Crystal record: Si7C5 (P31m)

Si7C5 was derived from Si (P63/mmc) by replacing 41.7% of the Si by C in an ordered pattern.

We optimised the atoms and lattice with plane-wave r2SCAN in VASP, keeping the symmetry. We then ran the hybrid HSE06 (Quantum ESPRESSO) on the result.

Computing times, on virtual CPUs of a shared Intel Xeon server
Method | k-points | One run
r2SCAN (VASP) | 4×4×4 | not given
TASK (VASP) | 4×4×4 | not given
TPSS (VASP) | 4×4×4 | not given
HSEsol (VASP) | 2×2×2 | not given
HSE06 (Quantum ESPRESSO) | 2×2×2 | 4 min on 1 CPU
One run is the wall time to compute the 12-atom cell from scratch, at fixed geometry with those k-points, plus any analysis of its bands, orbitals and charges, which differs between methods.

The formation energy's elemental references include diamond-cubic C. The thermal expansion is from quasi-harmonic theory to first order, for the perfect crystal. Against 74 measured crystals, r2SCAN's mean coefficient was typically 10% off, and one time in ten 30% or more. PBEsol's was no worse, at 9% and 21%. The phonons were computed in supercells, with k-meshes of their own. The learned potential's expansion is only a rough guide: typically 10% off PBEsol's, and at times a third or more.

data_Si7C5
_symmetry_space_group_name_H-M 'P31m'
_symmetry_Int_Tables_number 157
_cell_length_a 5.543
_cell_length_b 5.543
_cell_length_c 5.267
_cell_angle_alpha 90
_cell_angle_beta 90
_cell_angle_gamma 120
loop_
_atom_site_label
_atom_site_fract_x
_atom_site_fract_y
_atom_site_fract_z
C1 0 0.3486 0.062
Si1 0.3333 0.6667 0.9294
Si2 0 0 0.9904
C2 0.3333 0.6667 0.5615
Si3 0 0 0.5651
Si4 0 0.3783 0.4256

Method | Band gap (eV) | Formation energy (eV/atom) | Volume per atom (Å³) | Mean linear thermal expansion coefficient at 300 K (10⁻⁶/K)
r2SCAN | 1.79 | −0.080 | 11.68 | 2.60
HSE06 | 2.33 | n/a | n/a | n/a

In r2SCAN the gap is direct in this ordered cell; the valence edge is mainly C p and Si p; the conduction edge is mainly Si p. The tight-binding model GFN1-xTB has no result, as it failed a test of convergence.

At 0 K, r2SCAN finds no imaginary vibration at the zone centre. Its r2SCAN energy of mixing from Si and C in the P63/mmc structure is −99 meV/atom.